Relaxed structures: CoNiAl2

The Co and Ni atoms of CoNiAl2 were arranged in different patterns on the sites that they share. All patterns used one cell of 12 atoms with 6 of these sites, and the atoms and the lattice relaxed.

CoNiAl2 (Pmmm), spin-polarized, relaxed in PBE (VASP):
{"group": "Pmmm", "cell": {"a": 2.888, "b": 2.894, "c": 5.695}, "sites": [["Al", "2t", 0.5, 0.5, 0.2453], ["Co", "1a", 0, 0, 0], ["Ni", "1c", 0, 0, 0.5]]}
